Relaxed structures: W3MoTe8

In W3MoTe8, every Te atom was replaced by S or Se. Each began in the structure of W3MoTe8, and the atoms and the lattice relaxed within its symmetry.

W3MoS8 (Pmm2), relaxed in rev-vdW-DF2 (VASP):
{"group": "Pmm2", "cell": {"a": 3.17, "b": 12.374, "c": 5.49}, "sites": [["Mo", "1d", 0.5, 0.5, 0.1676], ["S", "2g", 0, 0.1275, 0.6666], ["S", "2g", 0, 0.3729, 0.3335], ["S", "2h", 0.5, 0.1275, 0.1667], ["S", "2h", 0.5, 0.373, 0.8332], ["W", "1a", 0, 0, 0.3333], ["W", "1b", 0, 0.5, 0.6657], ["W", "1c", 0.5, 0, 0.8333]]}
